Relaxed structures: YGe2SbTe5

One point defect at a time was put into YGe2SbTe5: Te-on-Sb antisite; Te vacancy (next to 6 Ge); Te vacancy (next to 3 Ge and 3 Sb). The perfect cell has 36 atoms. Its lattice was held, and the atoms relaxed.

A neutral Te-on-Sb antisite in YGe2SbTe5 (P3m1), 36-atom cell, spin-polarized, relaxed in rev-vdW-DF2 (VASP):
{"group": "P3m1", "cell": {"a": 8.552, "c": 17.217}, "sites": [["Ge", "1b", "1/3", "2/3", 0.0952], ["Ge", "1c", "2/3", "1/3", 0.8921], ["Ge", "3d", 0.1666, 0.3331, 0.8969], ["Ge", "3d", 0.3331, 0.1665, 0.0958], ["Sb", "3d", 0.5006, 0.0012, 0.6844], ["Te", "1a", 0, 0, 0.0034], ["Te", "1a", 0, 0, 0.6565], ["Te", "1b", "1/3", "2/3", 0.415], ["Te", "1b", "1/3", "2/3", 0.806], ["Te", "1c", "2/3", "1/3", 0.2047], ["Te", "1c", "2/3", "1/3", 0.5853], ["Te", "3d", 0.0006, 0.5003, 0.0039], ["Te", "3d", 0.1663, 0.3326, 0.2063], ["Te", "3d", 0.1813, 0.3626, 0.5797], ["Te", "3d", 0.332, 0.166, 0.8042], ["Te", "3d", 0.3339, 0.167, 0.4185], ["Y", "1a", 0, 0, 0.3193], ["Y", "3d", 0.5014, 0.0028, 0.3177]]}

A neutral Te vacancy (next to 6 Ge) in YGe2SbTe5 (P3m1), 36-atom cell, relaxed in rev-vdW-DF2 (VASP):
{"group": "P3m1", "cell": {"a": 8.552, "c": 17.217}, "sites": [["Ge", "1b", "1/3", "2/3", 0.0958], ["Ge", "1c", "2/3", "1/3", 0.8957], ["Ge", "3d", 0.16, 0.3199, 0.8999], ["Ge", "3d", 0.3315, 0.1657, 0.0911], ["Sb", "1a", 0, 0, 0.6809], ["Sb", "3d", 0.003, 0.5015, 0.6828], ["Te", "1b", "1/3", "2/3", 0.4147], ["Te", "1b", "1/3", "2/3", 0.8113], ["Te", "1c", "2/3", "1/3", 0.195], ["Te", "1c", "2/3", "1/3", 0.586], ["Te", "3d", 0.1664, 0.3328, 0.2029], ["Te", "3d", 0.1665, 0.3331, 0.5843], ["Te", "3d", 0.3322, 0.1661, 0.8058], ["Te", "3d", 0.3349, 0.1675, 0.4141], ["Te", "3d", 0.5007, 0.0014, 0.0035], ["Y", "1a", 0, 0, 0.3165], ["Y", "3d", 0.0008, 0.5004, 0.3157]]}

A neutral Te vacancy (next to 3 Ge and 3 Sb) in YGe2SbTe5 (P3m1), 36-atom cell, relaxed in rev-vdW-DF2 (VASP):
{"group": "P3m1", "cell": {"a": 8.552, "c": 17.217}, "sites": [["Ge", "1a", 0, 0, 0.0947], ["Ge", "1b", "1/3", "2/3", 0.8921], ["Ge", "3d", 0.0122, 0.5061, 0.0959], ["Ge", "3d", 0.3477, 0.1738, 0.8949], ["Sb", "1c", "2/3", "1/3", 0.6777], ["Sb", "3d", 0.152, 0.3039, 0.6847], ["Te", "1a", 0, 0, 0.4171], ["Te", "1b", "1/3", "2/3", 0.2028], ["Te", "1b", "1/3", "2/3", 0.6001], ["Te", "1c", "2/3", "1/3", 0.9962], ["Te", "3d", 0.0014, 0.5007, 0.4157], ["Te", "3d", 0.1671, 0.3343, 0.0021], ["Te", "3d", 0.3315, 0.1657, 0.5817], ["Te", "3d", 0.3334, 0.1667, 0.2032], ["Te", "3d", 0.5009, 0.0018, 0.8031], ["Y", "1c", "2/3", "1/3", 0.3174], ["Y", "3d", 0.1657, 0.3315, 0.3179]]}
